Relaxed structures: TiSnS2Te2

In TiSnS2Te2, every Ti atom was replaced by V, Ge, Hf or Pt. Each began in the structure of TiSnS2Te2, and the atoms and the lattice relaxed within its symmetry.

TiSnS2Te2 (P3m1), relaxed in r2SCAN+D3(BJ) (our DFT code):
{"group": "P3m1", "cell": {"a": 3.704, "c": 12.773}, "sites": [["S", "1a", 0, 0, 0.7383], ["S", "1b", "1/3", "2/3", 0.5113], ["Sn", "1c", "2/3", "1/3", 0.6249], ["Te", "1b", "1/3", "2/3", 0.9893], ["Te", "1c", "2/3", "1/3", 0.2609], ["Ti", "1a", 0, 0, 0.1253]]}

TiSnS2Te2 (P3m1), relaxed in rVV10 (our DFT code):
{"group": "P3m1", "cell": {"a": 3.773, "c": 12.666}, "sites": [["S", "1a", 0, 0, 0.742], ["S", "1b", "1/3", "2/3", 0.5072], ["Sn", "1c", "2/3", "1/3", 0.6248], ["Te", "1b", "1/3", "2/3", 0.9868], ["Te", "1c", "2/3", "1/3", 0.2636], ["Ti", "1a", 0, 0, 0.1256]]}

TiSnS2Te2 (P3m1), relaxed in optPBE-vdW (VASP):
{"group": "P3m1", "cell": {"a": 3.758, "c": 13.05}, "sites": [["S", "1a", 0, 0, 0.7384], ["S", "1b", "1/3", "2/3", 0.5113], ["Sn", "1c", "2/3", "1/3", 0.625], ["Te", "1b", "1/3", "2/3", 0.9907], ["Te", "1c", "2/3", "1/3", 0.2593], ["Ti", "1a", 0, 0, 0.1252]]}

TiSnS2Te2 (P3m1), relaxed in LDA (VASP):
{"group": "P3m1", "cell": {"a": 3.643, "c": 12.3}, "sites": [["S", "1a", 0, 0, 0.7438], ["S", "1b", "1/3", "2/3", 0.5045], ["Sn", "1c", "2/3", "1/3", 0.6245], ["Te", "1b", "1/3", "2/3", 0.9845], ["Te", "1c", "2/3", "1/3", 0.2666], ["Ti", "1a", 0, 0, 0.1261]]}

TiSnS2Te2 (P3m1), relaxed in HSE06+D3(BJ) (our DFT code):
{"group": "P3m1", "cell": {"a": 3.642, "c": 12.244}, "sites": [["S", "1a", 0, 0, 0.7424], ["S", "1b", "1/3", "2/3", 0.5061], ["Sn", "1c", "2/3", "1/3", 0.6245], ["Te", "1b", "1/3", "2/3", 0.9844], ["Te", "1c", "2/3", "1/3", 0.2667], ["Ti", "1a", 0, 0, 0.1259]]}

VSnS2Te2 (P3m1), spin-polarized, relaxed in rVV10 (our DFT code):
{"group": "P3m1", "cell": {"a": 3.724, "c": 12.651}, "sites": [["S", "1a", 0, 0, 0.7437], ["S", "1b", "1/3", "2/3", 0.5059], ["Sn", "1c", "2/3", "1/3", 0.625], ["Te", "1b", "1/3", "2/3", 0.9901], ["Te", "1c", "2/3", "1/3", 0.26], ["V", "1a", 0, 0, 0.1253]]}

VSnS2Te2 (P3m1), spin-polarized, relaxed in LDA (VASP) (doubtful):
{"group": "P3m1", "cell": {"a": 3.575, "c": 12.33}, "sites": [["S", "1a", 0, 0, 0.7474], ["S", "1b", "1/3", "2/3", 0.5046], ["Sn", "1c", "2/3", "1/3", 0.6262], ["Te", "1b", "1/3", "2/3", 0.9874], ["Te", "1c", "2/3", "1/3", 0.2605], ["V", "1a", 0, 0, 0.1239]]}

VSnS2Te2 (P3m1), spin-polarized, relaxed in HSE06+D3(BJ) (our DFT code):
{"group": "P3m1", "cell": {"a": 3.6, "c": 12.381}, "sites": [["S", "1a", 0, 0, 0.7435], ["S", "1b", "1/3", "2/3", 0.5074], ["Sn", "1c", "2/3", "1/3", 0.6256], ["Te", "1b", "1/3", "2/3", 0.9847], ["Te", "1c", "2/3", "1/3", 0.2639], ["V", "1a", 0, 0, 0.1247]]}

GeSnS2Te2 (P3m1), relaxed in rVV10 (our DFT code):
{"group": "P3m1", "cell": {"a": 3.831, "c": 12.629}, "sites": [["Ge", "1a", 0, 0, 0.1216], ["S", "1a", 0, 0, 0.7456], ["S", "1b", "1/3", "2/3", 0.5116], ["Sn", "1c", "2/3", "1/3", 0.6285], ["Te", "1b", "1/3", "2/3", 0.9785], ["Te", "1c", "2/3", "1/3", 0.2642]]}

GeSnS2Te2 (P3m1), relaxed in LDA (VASP):
{"group": "P3m1", "cell": {"a": 3.71, "c": 12.221}, "sites": [["Ge", "1a", 0, 0, 0.1208], ["S", "1a", 0, 0, 0.7486], ["S", "1b", "1/3", "2/3", 0.5103], ["Sn", "1c", "2/3", "1/3", 0.6293], ["Te", "1b", "1/3", "2/3", 0.9778], ["Te", "1c", "2/3", "1/3", 0.2633]]}

GeSnS2Te2 (P3m1), relaxed in HSE06+D3(BJ) (our DFT code):
{"group": "P3m1", "cell": {"a": 3.703, "c": 12.23}, "sites": [["Ge", "1a", 0, 0, 0.1227], ["S", "1a", 0, 0, 0.7441], ["S", "1b", "1/3", "2/3", 0.5104], ["Sn", "1c", "2/3", "1/3", 0.6273], ["Te", "1b", "1/3", "2/3", 0.9839], ["Te", "1c", "2/3", "1/3", 0.2616]]}

HfSnS2Te2 (P3m1), relaxed in r2SCAN+D3(BJ) (our DFT code):
{"group": "P3m1", "cell": {"a": 3.803, "c": 12.791}, "sites": [["Hf", "1a", 0, 0, 0.1258], ["S", "1a", 0, 0, 0.735], ["S", "1b", "1/3", "2/3", 0.5136], ["Sn", "1c", "2/3", "1/3", 0.6245], ["Te", "1b", "1/3", "2/3", 0.9833], ["Te", "1c", "2/3", "1/3", 0.2679]]}

HfSnS2Te2 (P3m1), relaxed in rVV10 (our DFT code):
{"group": "P3m1", "cell": {"a": 3.869, "c": 12.69}, "sites": [["Hf", "1a", 0, 0, 0.1259], ["S", "1a", 0, 0, 0.739], ["S", "1b", "1/3", "2/3", 0.5094], ["Sn", "1c", "2/3", "1/3", 0.6245], ["Te", "1b", "1/3", "2/3", 0.9804], ["Te", "1c", "2/3", "1/3", 0.2708]]}

HfSnS2Te2 (P3m1), relaxed in LDA (VASP):
{"group": "P3m1", "cell": {"a": 3.731, "c": 12.349}, "sites": [["Hf", "1a", 0, 0, 0.1263], ["S", "1a", 0, 0, 0.7405], ["S", "1b", "1/3", "2/3", 0.5071], ["Sn", "1c", "2/3", "1/3", 0.6242], ["Te", "1b", "1/3", "2/3", 0.9777], ["Te", "1c", "2/3", "1/3", 0.2742]]}

HfSnS2Te2 (P3m1), relaxed in HSE06+D3(BJ) (our DFT code):
{"group": "P3m1", "cell": {"a": 3.735, "c": 12.315}, "sites": [["Hf", "1a", 0, 0, 0.1257], ["S", "1a", 0, 0, 0.739], ["S", "1b", "1/3", "2/3", 0.5097], ["Sn", "1c", "2/3", "1/3", 0.6246], ["Te", "1b", "1/3", "2/3", 0.9763], ["Te", "1c", "2/3", "1/3", 0.2747]]}

PtSnS2Te2 (P3m1), relaxed in optPBE-vdW (VASP):
{"group": "P3m1", "cell": {"a": 3.905, "c": 12.029}, "sites": [["Pt", "1a", 0, 0, 0.1253], ["S", "1a", 0, 0, 0.7451], ["S", "1b", "1/3", "2/3", 0.5049], ["Sn", "1c", "2/3", "1/3", 0.6253], ["Te", "1b", "1/3", "2/3", 0.0007], ["Te", "1c", "2/3", "1/3", 0.2488]]}

PtSnS2Te2 (P3m1), relaxed in LDA (VASP) (doubtful: it relaxed to a cell whose proportions differ from the given one's by over 8%):
{"group": "P3m1", "cell": {"a": 3.872, "c": 10.737}, "sites": [["Pt", "1a", 0, 0, 0.127], ["S", "1a", 0, 0, 0.7551], ["S", "1b", "1/3", "2/3", 0.492], ["Sn", "1c", "2/3", "1/3", 0.625], ["Te", "1b", "1/3", "2/3", 0.9934], ["Te", "1c", "2/3", "1/3", 0.2575]]}

GeSnS2Te2 (P3m1), held on the lattice of TiSnS2Te2, relaxed in r2SCAN+D3(BJ) (our DFT code):
{"group": "P3m1", "cell": {"a": 3.704, "c": 12.774}, "sites": [["Ge", "1a", 0, 0, 0.1225], ["S", "1a", 0, 0, 0.7412], ["S", "1b", "1/3", "2/3", 0.5137], ["Sn", "1c", "2/3", "1/3", 0.6274], ["Te", "1b", "1/3", "2/3", 0.9866], ["Te", "1c", "2/3", "1/3", 0.2585]]}

GeSnS2Te2 (P3m1), held on the lattice of TiSnS2Te2, relaxed in rVV10 (our DFT code):
{"group": "P3m1", "cell": {"a": 3.773, "c": 12.669}, "sites": [["Ge", "1a", 0, 0, 0.1229], ["S", "1a", 0, 0, 0.7449], ["S", "1b", "1/3", "2/3", 0.5095], ["Sn", "1c", "2/3", "1/3", 0.6272], ["Te", "1b", "1/3", "2/3", 0.9761], ["Te", "1c", "2/3", "1/3", 0.2694]]}

GeSnS2Te2 (P3m1), held on the lattice of TiSnS2Te2, relaxed in LDA (VASP):
{"group": "P3m1", "cell": {"a": 3.643, "c": 12.305}, "sites": [["Ge", "1a", 0, 0, 0.1228], ["S", "1a", 0, 0, 0.7474], ["S", "1b", "1/3", "2/3", 0.5072], ["Sn", "1c", "2/3", "1/3", 0.6273], ["Te", "1b", "1/3", "2/3", 0.976], ["Te", "1c", "2/3", "1/3", 0.2694]]}

GeSnS2Te2 (P3m1), held on the lattice of TiSnS2Te2, relaxed in HSE06+D3(BJ) (our DFT code):
{"group": "P3m1", "cell": {"a": 3.642, "c": 12.252}, "sites": [["Ge", "1a", 0, 0, 0.1233], ["S", "1a", 0, 0, 0.7453], ["S", "1b", "1/3", "2/3", 0.5085], ["Sn", "1c", "2/3", "1/3", 0.627], ["Te", "1b", "1/3", "2/3", 0.9832], ["Te", "1c", "2/3", "1/3", 0.2627]]}
